Relaxed structures from a DFT study of Cd on Zr's site in ZrO2 (Pca21)

They can include metastable forms and reference structures, such as a clean host or a free molecule. Learned potentials proposed many of the starting structures, and made any amorphous part.

A periodic cell (CdO64Zr31, charge +1, atomic moments summing to 0.9 μB), relaxed in r2SCAN:
96
Lattice="10.5722 0 0 5.2861 -10.1442 0 5.2861 0 -10.1948" pbc="T T T"
Zr 16.066 -9.11 -10.184
Zr 18.641 -6.261 -10.19
Zr 10.686 -3.868 -10.183
Zr 16.039 -3.866 -10.193
Zr 13.383 -1.207 -10.193
Cd 10.673 -8.936 -10.14
Zr 13.334 -5.997 -10.041
O 19.802 -10.015 -8.86
O 14.592 -9.935 -8.93
O 17.262 -5.258 -8.902
O 9.311 -4.868 -8.908
O 14.636 -4.841 -8.895
O 6.705 -0.218 -8.881
O 11.932 -0.223 -8.928
O 11.942 -5.177 -8.838
O 16.556 -7.958 -8.41
O 8.638 -7.271 -8.381
O 5.971 -2.879 -8.361
O 8.595 -2.163 -8.377
O 11.375 -7.859 -8.32
O 13.924 -7.197 -8.338
O 11.231 -2.86 -8.338
O 13.897 -2.209 -8.339
Zr 18.331 -8.981 -7.662
Zr 13.058 -8.94 -7.648
Zr 15.704 -6.27 -7.626
Zr 10.361 -6.221 -7.617
Zr 7.734 -3.871 -7.639
Zr 13.021 -3.83 -7.562
Zr 5.089 -1.167 -7.65
Zr 10.365 -1.175 -7.638
O 14.427 -9.936 -6.36
O 6.485 -5.248 -6.354
O 9.116 -4.865 -6.352
O 14.42 -4.878 -6.356
O 6.499 -0.175 -6.372
O 11.782 -0.184 -6.386
O 9.145 -9.938 -6.35
O 11.756 -5.245 -6.324
O 7.206 -7.955 -5.826
O 12.5 -7.944 -5.82
O 9.85 -7.251 -5.841
O 15.151 -7.254 -5.805
O 7.201 -2.869 -5.807
O 12.478 -2.879 -5.773
O 4.559 -2.194 -5.816
O 9.842 -2.175 -5.822
Zr 16.015 -8.961 -5.098
Zr 10.735 -8.94 -5.118
Zr 8.066 -6.261 -5.103
Zr 13.369 -6.241 -5.1
Zr 5.438 -3.888 -5.09
Zr 10.696 -3.859 -5.079
Zr 8.083 -1.177 -5.09
Zr 13.379 -1.182 -5.122
O 11.983 -0.211 -3.86
O 9.354 -9.979 -3.848
O 14.648 -9.954 -3.822
O 6.71 -5.262 -3.8
O 11.971 -5.26 -3.805
O 9.337 -4.881 -3.816
O 14.617 -4.879 -3.815
O 6.702 -0.181 -3.819
O 8.688 -7.286 -3.354
O 11.268 -7.947 -3.285
O 13.928 -7.279 -3.301
O 3.345 -2.188 -3.272
O 8.637 -2.199 -3.268
O 6.054 -7.958 -3.221
O 5.992 -2.912 -3.246
O 11.253 -2.88 -3.235
Zr 7.846 -9.034 -2.671
Zr 13.051 -8.967 -2.557
Zr 5.107 -6.267 -2.569
Zr 10.409 -6.226 -2.629
Zr 13.032 -3.874 -2.554
Zr 5.134 -1.206 -2.569
Zr 7.762 -3.884 -2.541
Zr 10.412 -1.138 -2.512
O 9.219 -10.003 -1.319
O 14.34 -10.027 -1.32
O 11.747 -5.297 -1.254
O 3.834 -4.871 -1.259
O 9.167 -4.903 -1.258
O 6.52 -0.255 -1.271
O 1.339 -0.106 -1.317
O 6.491 -5.31 -1.218
O 12.352 -7.922 -0.755
O 8.086 -7.824 -0.823
O 9.543 -7.45 -0.771
O 4.533 -7.184 -0.77
O 7.233 -2.953 -0.678
O 1.932 -2.882 -0.725
O 4.574 -2.187 -0.717
O 9.883 -2.172 -0.7
Zr 2.789 -1.156 -0.041

A periodic cell (CdO128Zr63, charge -2), relaxed in r2SCAN:
192
Lattice="0 10.1442 10.1948 0 10.1442 -10.1948 -10.5722 10.1442 0" pbc="T T T"
O -1.317 10.279 -8.878
O -3.879 15.04 -8.915
O -6.508 15.4 -8.926
O -9.105 20.024 -8.841
O -1.945 13.042 -8.358
O -7.2 18.076 -8.362
Zr -0.165 8.985 -7.673
Zr -2.797 11.311 -7.679
Zr -5.446 14.034 -7.662
Zr -8.096 16.404 -7.654
O -1.417 10.348 -6.353
O -4.073 15.029 -6.37
O -6.715 15.4 -6.373
O -9.358 20.084 -6.332
O -0.711 7.956 -5.817
O -3.342 12.33 -5.814
O -5.986 13.024 -5.838
O -0.702 13.062 -5.754
O -8.63 17.398 -5.813
O -3.357 17.41 -5.83
O -5.997 18.099 -5.816
O -8.585 22.437 -5.708
Zr -2.471 8.964 -5.108
Zr -5.118 11.331 -5.11
Zr -7.765 14.029 -5.101
Zr -2.487 14.031 -5.095
Zr -10.413 16.402 -5.106
Zr -5.126 16.402 -5.107
Zr -7.775 19.107 -5.1
Zr -10.402 21.483 -5.104
O -1.223 5.259 -3.831
O -3.856 9.96 -3.828
O -6.497 10.322 -3.833
O -1.213 10.341 -3.817
O -9.129 15.047 -3.831
O -3.86 15.037 -3.821
O -6.498 15.412 -3.823
O -1.215 15.403 -3.815
O -9.149 20.1 -3.804
O -3.861 20.099 -3.823
O -6.508 20.483 -3.819
O -9.146 25.179 -3.808
O -1.938 7.968 -3.27
O -4.571 12.334 -3.279
O -7.192 13.018 -3.308
O -9.872 17.414 -3.277
O -4.584 17.411 -3.277
O -7.231 18.107 -3.268
O -1.928 18.076 -3.311
O -1.948 13.04 -3.249
O -9.88 22.472 -3.239
O -7.23 23.19 -3.246
Zr -2.812 6.266 -2.568
Zr -5.448 8.971 -2.556
Zr -0.161 8.968 -2.554
Zr -2.802 11.328 -2.559
Zr -5.449 14.031 -2.561
Zr -8.097 16.4 -2.558
Zr -2.803 16.408 -2.555
Zr -5.457 19.107 -2.555
Zr -8.098 21.48 -2.556
Zr -0.177 3.875 -2.541
Zr -8.111 11.324 -2.548
Zr -0.165 14.039 -2.55
O -1.44 5.35 -1.281
O -4.058 9.959 -1.28
O -1.425 10.342 -1.275
O -6.669 10.363 -1.277
O -4.068 15.029 -1.276
O -9.364 15.07 -1.286
O -6.713 15.409 -1.281
O -1.431 15.402 -1.272
O -9.362 20.11 -1.272
O -4.122 20.111 -1.272
O -1.531 20.363 -1.348
O -6.735 20.477 -1.274
O -9.36 25.166 -1.267
O -0.781 3.01 -0.794
O -8.562 12.409 -0.832
O -3.366 7.279 -0.734
O -6 7.959 -0.74
O -0.702 7.984 -0.711
O -3.339 12.327 -0.723
O -0.707 13.033 -0.717
O -5.947 13.058 -0.715
O -8.648 17.42 -0.73
O -3.364 17.402 -0.737
O -6.005 18.097 -0.723
O -0.705 18.078 -0.72
O -8.637 22.477 -0.715
O -3.369 22.474 -0.726
O -5.999 23.178 -0.728
O -8.614 27.506 -0.679
Zr -2.467 3.894 -0.021
Zr -5.131 6.265 -0.006
Zr -7.783 8.989 -0.016
Zr -2.484 8.966 -0.012
Zr -5.126 11.333 -0.013
Cd -10.431 11.382 0.032
Zr -7.775 14.028 -0.017
Zr -2.485 14.034 -0.011
Zr -10.426 16.401 -0.014
Zr -5.127 16.397 -0.012
Zr -7.778 19.106 -0.009
Zr -2.493 19.109 -0.001
Zr -10.415 21.475 -0.01
Zr -5.14 21.476 -0.008
Zr -7.769 24.184 -0.011
Zr -10.409 26.548 0.008
O -1.236 5.279 1.272
O -3.862 9.96 1.271
O -6.497 10.326 1.269
O -1.222 10.336 1.27
O -9.162 15.02 1.272
O -3.868 15.024 1.27
O -6.505 15.418 1.282
O -1.221 15.386 1.273
O -9.158 20.098 1.267
O -3.907 20.085 1.267
O -6.523 20.478 1.273
O -9.145 25.157 1.283
O -4.574 7.271 1.815
O -1.942 7.959 1.819
O -4.58 12.333 1.829
O -7.215 13.018 1.808
O -1.941 13.022 1.818
O -9.867 17.403 1.825
O -4.585 17.401 1.823
O -7.233 18.099 1.825
O -1.929 18.056 1.819
O -9.87 22.473 1.819
O -4.581 22.474 1.822
O -7.219 23.167 1.812
O -9.878 27.525 1.85
O -9.841 12.341 2.093
Zr -2.811 6.252 2.536
Zr -5.457 8.96 2.54
Zr -0.168 8.959 2.531
Zr -2.811 11.327 2.539
Zr -5.462 14.03 2.537
Zr -0.163 14.031 2.539
Zr -8.101 16.392 2.541
Zr -2.808 16.393 2.541
Zr -5.457 19.104 2.533
Zr -8.095 21.471 2.531
Zr -0.178 3.89 2.566
Zr -8.109 11.319 2.556
O -1.437 5.273 3.837
O -4.072 9.957 3.822
O -6.708 10.323 3.829
O -1.43 10.326 3.811
O -9.353 15.031 3.841
O -4.079 15.027 3.821
O -6.718 15.404 3.825
O -1.429 15.402 3.819
O -9.356 20.101 3.802
O -4.065 20.097 3.817
O -6.712 20.478 3.818
O -9.366 25.17 3.827
O -0.719 13.023 4.349
O -8.635 22.485 4.343
O -0.705 7.953 4.357
O -3.356 12.331 4.365
O -5.992 13.032 4.374
O -8.639 17.408 4.373
O -3.351 17.405 4.375
O -5.995 18.099 4.366
Zr -2.476 8.958 5.091
Zr -5.128 11.327 5.087
Zr -7.768 14.036 5.108
Zr -2.484 14.03 5.085
Zr -10.412 16.41 5.108
Zr -5.129 16.401 5.085
Zr -7.771 19.111 5.088
Zr -10.411 21.471 5.074
O -9.157 20.117 6.33
O -1.212 10.337 6.351
O -3.865 15.031 6.367
O -6.502 15.41 6.374
O -4.599 12.337 6.912
O -1.951 13.018 6.884
O -9.865 17.411 6.934
O -4.587 17.414 6.91
O -7.226 18.103 6.917
O -9.858 22.498 6.869
Zr -2.807 11.322 7.645
Zr -5.446 14.037 7.64
Zr -0.154 8.994 7.668
Zr -8.098 16.415 7.657
O -4.071 15.04 8.916
O -6.709 15.405 8.92
O -9.241 19.99 8.856

A periodic cell (CdO128Zr63), relaxed in r2SCAN:
192
Lattice="0 10.1442 10.1948 0 10.1442 -10.1948 -10.5722 10.1442 0" pbc="T T T"
O -1.328 10.265 -8.864
O -3.862 15.022 -8.92
O -6.512 15.395 -8.926
O -9.115 20.034 -8.848
O -1.929 13.026 -8.363
O -7.215 18.078 -8.365
Zr -0.17 8.973 -7.665
Zr -2.799 11.303 -7.679
Zr -5.445 14.032 -7.669
Zr -8.103 16.4 -7.651
O -4.075 15.028 -6.374
O -6.714 15.41 -6.375
O -1.426 10.338 -6.346
O -9.369 20.108 -6.347
O -5.99 13.034 -5.853
O -0.713 7.955 -5.805
O -3.351 12.327 -5.825
O -0.72 13.039 -5.793
O -8.643 17.404 -5.811
O -3.366 17.411 -5.822
O -6.012 18.105 -5.81
O -8.627 22.461 -5.763
Zr -2.481 8.954 -5.104
Zr -5.112 11.344 -5.136
Zr -7.774 14.033 -5.12
Zr -2.494 14.022 -5.103
Zr -10.417 16.401 -5.098
Zr -5.125 16.412 -5.126
Zr -7.793 19.115 -5.101
Zr -10.419 21.473 -5.096
O -6.495 10.304 -3.862
O -1.227 5.255 -3.827
O -3.871 9.959 -3.827
O -1.234 10.338 -3.813
O -9.133 15.036 -3.807
O -3.887 15.025 -3.831
O -6.511 15.421 -3.834
O -1.237 15.386 -3.804
O -9.166 20.098 -3.81
O -3.862 20.091 -3.821
O -6.517 20.472 -3.821
O -9.161 25.175 -3.792
O -7.163 13.002 -3.365
O -1.945 7.959 -3.26
O -4.585 12.34 -3.298
O -1.96 13.024 -3.264
O -4.592 17.4 -3.272
O -7.245 18.097 -3.265
O -1.92 18.068 -3.299
O -7.238 23.173 -3.259
O -9.877 17.399 -3.249
O -9.892 22.472 -3.25
Zr -8.008 11.237 -2.677
Zr -5.457 14.066 -2.651
Zr -2.804 6.24 -2.562
Zr -5.436 8.918 -2.565
Zr -0.174 8.971 -2.563
Zr -2.821 11.323 -2.567
Zr -2.812 16.407 -2.563
Zr -5.466 19.105 -2.555
Zr -8.108 21.478 -2.552
Zr -0.171 3.872 -2.55
Zr -0.181 14.028 -2.535
Zr -8.104 16.407 -2.548
O -1.415 5.324 -1.275
O -4.018 9.895 -1.279
O -6.624 10.275 -1.315
O -1.437 10.351 -1.269
O -4.122 14.978 -1.271
O -6.694 15.378 -1.268
O -1.462 15.397 -1.264
O -9.37 20.093 -1.269
O -4.127 20.101 -1.272
O -1.539 20.353 -1.339
O -6.744 20.473 -1.277
O -9.382 25.173 -1.253
O -9.341 15.005 -1.222
O -0.697 2.996 -0.772
O -3.514 12.366 -0.757
O -7.761 12.457 -0.83
O -6.31 12.828 -0.785
O -3.347 7.243 -0.719
O -5.988 7.932 -0.727
O -0.695 7.985 -0.713
O -0.775 13.005 -0.725
O -8.637 17.379 -0.702
O -3.36 17.381 -0.742
O -6.018 18.094 -0.722
O -0.694 18.099 -0.707
O -8.669 22.484 -0.727
O -3.34 22.463 -0.721
O -6.011 23.17 -0.73
O -8.641 27.552 -0.711
Zr -2.444 3.875 -0.013
Zr -5.125 6.238 -0.005
Zr -2.464 8.932 -0.013
Zr -7.784 8.978 -0.011
Zr -5.072 11.167 0.015
Cd -10.467 11.342 0.035
Zr -2.511 14.028 -0.003
Zr -10.443 16.423 0.007
Zr -5.105 16.42 -0.02
Zr -7.788 19.113 -0.008
Zr -2.501 19.103 0.008
Zr -10.426 21.467 -0.007
Zr -5.14 21.477 -0.012
Zr -7.78 24.18 -0.007
Zr -10.427 26.546 0.016
Zr -7.806 14.281 0.157
O -1.225 5.271 1.288
O -3.88 9.926 1.271
O -6.515 10.326 1.276
O -1.242 10.338 1.279
O -3.883 15.021 1.276
O -1.235 15.375 1.272
O -6.507 15.458 1.297
O -9.165 20.112 1.265
O -3.911 20.084 1.268
O -6.528 20.482 1.261
O -9.154 25.163 1.287
O -9.182 15.129 1.354
O -4.587 7.248 1.838
O -1.945 7.951 1.818
O -4.594 12.322 1.788
O -1.957 13.016 1.82
O -7.207 13.079 1.841
O -4.585 17.407 1.808
O -9.876 17.451 1.833
O -1.931 18.043 1.819
O -7.245 18.128 1.845
O -9.879 22.478 1.819
O -4.58 22.469 1.819
O -7.228 23.17 1.814
O -9.882 27.522 1.847
O -9.766 12.436 1.919
Zr -2.814 6.247 2.539
Zr -0.181 8.981 2.545
Zr -8.113 11.336 2.547
Zr -0.169 14.03 2.542
Zr -2.814 16.388 2.547
Zr -5.451 19.113 2.523
Zr -8.1 21.476 2.529
Zr -0.184 3.889 2.582
Zr -5.474 8.934 2.564
Zr -2.818 11.325 2.552
Zr -5.449 14.007 2.569
Zr -8.111 16.473 2.629
O -4.077 9.954 3.822
O -6.72 10.327 3.83
O -1.434 10.341 3.832
O -4.077 15.023 3.832
O -6.725 15.4 3.835
O -1.431 15.397 3.823
O -9.358 20.109 3.806
O -4.066 20.092 3.816
O -6.703 20.483 3.805
O -9.368 25.167 3.834
O -1.453 5.271 3.852
O -9.378 15.046 3.873
O -6.008 18.077 4.347
O -0.715 7.955 4.362
O -3.368 12.339 4.351
O -5.997 13.024 4.383
O -0.707 13.02 4.37
O -8.663 17.413 4.409
O -3.361 17.401 4.374
O -8.636 22.472 4.367
Zr -2.474 8.955 5.1
Zr -5.134 11.318 5.096
Zr -7.786 14.035 5.111
Zr -2.48 14.027 5.091
Zr -10.447 16.408 5.135
Zr -5.131 16.382 5.09
Zr -7.754 19.105 5.059
Zr -10.41 21.471 5.097
O -9.145 20.074 6.319
O -1.194 10.322 6.369
O -3.862 15.008 6.37
O -6.509 15.399 6.379
O -4.591 12.326 6.917
O -1.915 12.998 6.888
O -4.578 17.376 6.914
O -7.219 18.094 6.905
O -9.881 17.409 6.955
O -9.787 22.471 6.96
Zr -2.806 11.311 7.647
Zr -5.453 14.026 7.64
Zr -0.143 8.997 7.692
Zr -8.105 16.408 7.654
O -4.064 15.017 8.916
O -6.723 15.398 8.922
O -9.218 20.165 8.864

A periodic cell (CdO128Zr63, charge -1, atomic moments summing to 0.9 μB), relaxed in r2SCAN:
192
Lattice="0 10.1442 10.1948 0 10.1442 -10.1948 -10.5722 10.1442 0" pbc="T T T"
O -1.294 10.301 -8.9
O -3.876 15.036 -8.909
O -6.508 15.408 -8.917
O -9.128 20.059 -8.873
O -7.224 18.1 -8.357
O -1.942 13.042 -8.345
Zr -0.165 8.983 -7.67
Zr -2.802 11.317 -7.669
Zr -5.452 14.034 -7.653
Zr -8.098 16.405 -7.648
O -1.416 10.345 -6.363
O -4.075 15.031 -6.366
O -6.715 15.399 -6.368
O -9.345 20.079 -6.348
O -0.709 7.961 -5.82
O -3.344 12.33 -5.812
O -5.988 13.026 -5.826
O -8.629 17.397 -5.807
O -3.357 17.41 -5.825
O -5.997 18.099 -5.82
O -0.702 13.064 -5.742
O -8.575 22.433 -5.697
Zr -2.471 8.967 -5.108
Zr -5.118 11.328 -5.109
Zr -7.768 14.026 -5.101
Zr -2.487 14.03 -5.089
Zr -10.41 16.408 -5.108
Zr -5.126 16.407 -5.101
Zr -7.773 19.111 -5.103
Zr -10.397 21.48 -5.11
O -1.214 5.262 -3.822
O -3.858 9.957 -3.824
O -6.502 10.323 -3.83
O -1.215 10.338 -3.821
O -9.138 15.035 -3.823
O -3.865 15.033 -3.816
O -6.503 15.407 -3.821
O -1.216 15.402 -3.808
O -9.153 20.095 -3.81
O -3.86 20.096 -3.822
O -6.507 20.484 -3.82
O -9.146 25.178 -3.802
O -1.936 7.961 -3.273
O -4.578 12.331 -3.274
O -7.205 13.018 -3.291
O -9.869 17.408 -3.274
O -4.584 17.409 -3.271
O -7.228 18.107 -3.268
O -1.926 18.077 -3.305
O -1.955 13.039 -3.242
O -9.883 22.466 -3.237
O -7.226 23.192 -3.238
Zr -0.149 3.88 -2.571
Zr -2.804 6.258 -2.559
Zr -5.442 8.965 -2.56
Zr -0.158 8.966 -2.558
Zr -8.099 11.298 -2.56
Zr -2.801 11.326 -2.554
Zr -5.451 14.032 -2.56
Zr -8.095 16.407 -2.555
Zr -2.801 16.407 -2.555
Zr -5.456 19.11 -2.555
Zr -8.099 21.478 -2.559
Zr -0.167 14.031 -2.546
O -1.43 5.276 -1.268
O -4.052 9.947 -1.275
O -1.423 10.331 -1.274
O -6.66 10.356 -1.281
O -4.073 15.02 -1.267
O -9.349 15.053 -1.281
O -6.707 15.414 -1.275
O -1.431 15.401 -1.265
O -9.361 20.102 -1.272
O -4.11 20.113 -1.273
O -1.511 20.382 -1.342
O -6.73 20.479 -1.272
O -9.361 25.162 -1.263
O -8.559 12.371 -0.78
O -0.704 3.029 -0.728
O -3.353 7.261 -0.727
O -5.995 7.957 -0.738
O -0.711 7.952 -0.723
O -3.355 12.328 -0.721
O -5.992 13.037 -0.718
O -0.712 13.027 -0.713
O -8.642 17.411 -0.723
O -3.359 17.401 -0.734
O -5.999 18.101 -0.72
O -0.703 18.082 -0.719
O -8.634 22.475 -0.713
O -3.339 22.47 -0.715
O -5.988 23.18 -0.717
O -8.61 27.504 -0.676
Zr -2.491 3.885 0.012
Zr -5.133 6.261 -0.006
Zr -7.771 8.981 -0.028
Zr -2.481 8.96 -0.008
Zr -5.123 11.319 -0.007
Zr -2.484 14.033 -0.004
Zr -7.766 14.063 -0.001
Zr -10.418 16.391 -0.002
Zr -5.12 16.404 -0.01
Zr -7.775 19.105 -0.009
Zr -2.484 19.115 -0.013
Zr -10.409 21.473 -0.007
Zr -5.135 21.473 -0.007
Zr -7.769 24.18 -0.006
Zr -10.409 26.548 0.008
Cd -10.388 11.396 0.064
O -1.238 5.284 1.283
O -3.864 9.958 1.272
O -6.501 10.33 1.272
O -1.221 10.332 1.268
O -9.158 15.022 1.284
O -3.864 15.028 1.278
O -6.508 15.416 1.279
O -1.221 15.394 1.28
O -9.153 20.099 1.268
O -3.893 20.089 1.271
O -6.515 20.478 1.274
O -9.146 25.161 1.287
O -4.581 7.267 1.818
O -1.944 7.963 1.826
O -4.581 12.334 1.829
O -7.215 13.035 1.822
O -1.94 13.025 1.827
O -9.867 17.402 1.826
O -4.581 17.402 1.825
O -7.229 18.102 1.831
O -1.931 18.082 1.825
O -9.87 22.473 1.825
O -4.576 22.479 1.823
O -7.219 23.171 1.821
O -9.878 27.534 1.85
O -9.837 12.344 2.129
Zr -2.806 6.258 2.546
Zr -5.456 8.965 2.543
Zr -0.164 8.96 2.534
Zr -2.808 11.326 2.542
Zr -5.451 14.034 2.546
Zr -0.161 14.031 2.545
Zr -2.803 16.4 2.546
Zr -5.451 19.104 2.537
Zr -8.093 21.472 2.533
Zr -0.178 3.899 2.58
Zr -8.092 11.339 2.568
Zr -8.098 16.401 2.553
O -1.436 5.271 3.845
O -4.067 9.958 3.822
O -6.698 10.33 3.832
O -1.423 10.329 3.812
O -9.35 15.032 3.848
O -4.069 15.028 3.829
O -6.71 15.408 3.827
O -1.428 15.404 3.827
O -9.351 20.099 3.803
O -4.062 20.1 3.819
O -6.708 20.479 3.819
O -9.363 25.173 3.83
O -0.703 7.953 4.36
O -3.348 12.33 4.372
O -5.985 13.034 4.376
O -0.708 13.03 4.369
O -8.637 17.406 4.378
O -3.348 17.407 4.377
O -5.989 18.099 4.372
O -8.634 22.48 4.355
Zr -2.473 8.958 5.094
Zr -5.122 11.327 5.093
Zr -7.762 14.039 5.115
Zr -2.478 14.028 5.093
Zr -10.413 16.41 5.117
Zr -5.122 16.401 5.09
Zr -7.764 19.105 5.083
Zr -10.41 21.466 5.074
O -9.152 20.115 6.327
O -1.21 10.335 6.352
O -3.855 15.03 6.376
O -6.498 15.408 6.377
O -4.588 12.336 6.92
O -1.931 13.023 6.91
O -9.861 17.41 6.938
O -4.576 17.404 6.922
O -7.221 18.103 6.92
O -9.854 22.481 6.899
Zr -2.796 11.317 7.64
Zr -5.443 14.034 7.644
Zr -0.151 8.993 7.671
Zr -8.095 16.412 7.661
O -4.068 15.034 8.928
O -6.707 15.403 8.925
O -9.227 19.987 8.852

A periodic cell (CdO128Zr63, charge +1, atomic moments summing to 0.9 μB), relaxed in r2SCAN:
192
Lattice="0 10.1442 10.1948 0 10.1442 -10.1948 -10.5722 10.1442 0" pbc="T T T"
O -1.328 10.262 -8.857
O -3.861 15.022 -8.92
O -6.515 15.405 -8.927
O -9.14 20.051 -8.881
O -1.913 13.017 -8.364
O -7.246 18.111 -8.372
Zr -0.2 8.952 -7.652
Zr -2.805 11.297 -7.674
Zr -5.45 14.032 -7.669
Zr -8.108 16.398 -7.653
O -4.077 15.029 -6.375
O -6.716 15.41 -6.38
O -9.36 20.104 -6.376
O -1.431 10.331 -6.342
O -5.992 13.033 -5.858
O -0.719 7.951 -5.807
O -3.352 12.327 -5.829
O -0.72 13.029 -5.811
O -8.646 17.402 -5.817
O -3.364 17.41 -5.823
O -6.013 18.103 -5.823
O -8.639 22.475 -5.808
Zr -2.489 8.949 -5.098
Zr -5.112 11.344 -5.138
Zr -7.771 14.032 -5.127
Zr -2.496 14.019 -5.104
Zr -10.416 16.397 -5.102
Zr -5.127 16.412 -5.127
Zr -7.789 19.109 -5.106
Zr -10.422 21.465 -5.104
O -6.491 10.304 -3.866
O -1.222 5.255 -3.822
O -3.871 9.958 -3.825
O -1.232 10.333 -3.814
O -9.138 15.027 -3.81
O -3.885 15.024 -3.832
O -6.511 15.419 -3.838
O -1.236 15.385 -3.808
O -9.165 20.098 -3.826
O -3.86 20.09 -3.824
O -6.515 20.468 -3.825
O -9.157 25.174 -3.796
O -7.162 13.002 -3.368
O -1.945 7.951 -3.261
O -4.583 12.339 -3.298
O -1.955 13.021 -3.272
O -9.872 17.397 -3.258
O -4.589 17.4 -3.277
O -7.24 18.094 -3.274
O -1.917 18.076 -3.291
O -9.884 22.474 -3.272
O -7.233 23.165 -3.274
Zr -7.995 11.244 -2.681
Zr -5.451 14.067 -2.65
Zr -0.153 3.873 -2.574
Zr -2.802 6.231 -2.556
Zr -5.428 8.92 -2.575
Zr -0.172 8.966 -2.568
Zr -2.815 11.323 -2.567
Zr -8.101 16.406 -2.552
Zr -2.81 16.406 -2.563
Zr -5.463 19.104 -2.558
Zr -8.106 21.474 -2.557
Zr -0.177 14.024 -2.54
O -1.412 5.265 -1.263
O -4.014 9.889 -1.28
O -6.615 10.274 -1.326
O -1.433 10.342 -1.27
O -4.116 14.979 -1.273
O -6.692 15.377 -1.271
O -1.458 15.397 -1.266
O -9.367 20.088 -1.276
O -4.113 20.1 -1.275
O -1.515 20.379 -1.326
O -6.738 20.472 -1.28
O -9.38 25.174 -1.257
O -9.342 15.001 -1.227
O -3.512 12.363 -0.759
O -7.758 12.451 -0.828
O -6.309 12.828 -0.78
O -0.657 2.987 -0.739
O -3.34 7.228 -0.716
O -5.985 7.931 -0.728
O -0.703 7.963 -0.728
O -0.774 13 -0.733
O -8.634 17.373 -0.703
O -3.357 17.383 -0.742
O -6.014 18.094 -0.726
O -0.693 18.104 -0.71
O -8.668 22.484 -0.737
O -3.325 22.462 -0.72
O -6.006 23.167 -0.732
O -8.643 27.556 -0.721
Zr -2.469 3.87 0.005
Zr -5.126 6.232 -0.011
Zr -2.462 8.929 -0.015
Zr -7.761 8.966 -0.042
Zr -5.066 11.168 0.012
Zr -2.507 14.027 -0.006
Zr -10.438 16.418 0.01
Zr -5.103 16.421 -0.021
Zr -7.786 19.111 -0.01
Zr -2.498 19.106 0.002
Zr -10.423 21.465 -0.01
Zr -5.139 21.471 -0.013
Zr -7.781 24.178 -0.01
Zr -10.43 26.545 0.01
Cd -10.447 11.333 0.06
Zr -7.804 14.282 0.15
O -1.228 5.27 1.294
O -3.88 9.924 1.269
O -6.522 10.333 1.269
O -1.241 10.332 1.275
O -3.882 15.016 1.276
O -1.235 15.375 1.27
O -6.508 15.455 1.294
O -9.164 20.111 1.264
O -3.91 20.082 1.267
O -6.526 20.482 1.259
O -9.155 25.167 1.283
O -9.185 15.12 1.353
O -4.601 7.249 1.836
O -1.948 7.952 1.819
O -4.596 12.319 1.788
O -1.955 13.014 1.819
O -7.213 13.082 1.847
O -9.878 17.447 1.829
O -4.587 17.401 1.811
O -1.94 18.042 1.816
O -7.244 18.128 1.843
O -9.876 22.478 1.816
O -4.57 22.477 1.809
O -7.227 23.172 1.813
O -9.885 27.53 1.841
O -9.753 12.428 1.873
Zr -2.817 6.254 2.543
Zr -0.179 8.979 2.545
Zr -8.083 11.34 2.55
Zr -0.169 14.027 2.541
Zr -2.817 16.381 2.547
Zr -5.451 19.11 2.523
Zr -8.098 21.474 2.528
Zr -0.192 3.908 2.584
Zr -5.47 8.941 2.562
Zr -2.816 11.324 2.552
Zr -5.445 14.01 2.567
Zr -8.109 16.473 2.626
O -1.45 5.263 3.845
O -4.078 9.954 3.82
O -6.717 10.33 3.828
O -1.431 10.341 3.832
O -4.076 15.018 3.834
O -6.722 15.4 3.834
O -1.432 15.393 3.825
O -9.357 20.106 3.809
O -4.068 20.092 3.816
O -6.704 20.48 3.803
O -9.365 25.169 3.827
O -9.38 15.047 3.87
O -0.716 7.952 4.361
O -3.365 12.337 4.355
O -6.002 13.019 4.378
O -0.703 13.019 4.376
O -8.661 17.412 4.409
O -3.362 17.397 4.373
O -6.006 18.078 4.351
O -8.637 22.468 4.372
Zr -2.473 8.955 5.098
Zr -5.129 11.319 5.1
Zr -7.783 14.043 5.105
Zr -2.479 14.023 5.094
Zr -10.445 16.41 5.136
Zr -5.129 16.383 5.09
Zr -7.753 19.103 5.06
Zr -10.41 21.466 5.094
O -9.143 20.071 6.33
O -1.195 10.322 6.371
O -3.858 15.006 6.373
O -6.509 15.397 6.376
O -4.581 12.326 6.918
O -1.902 12.998 6.901
O -4.57 17.37 6.919
O -7.213 18.094 6.909
O -9.878 17.409 6.951
O -9.787 22.466 6.97
Zr -2.8 11.307 7.641
Zr -5.453 14.022 7.637
Zr -8.104 16.405 7.648
Zr -0.147 8.992 7.686
O -4.066 15.008 8.919
O -6.722 15.396 8.92
O -9.215 20.18 8.873
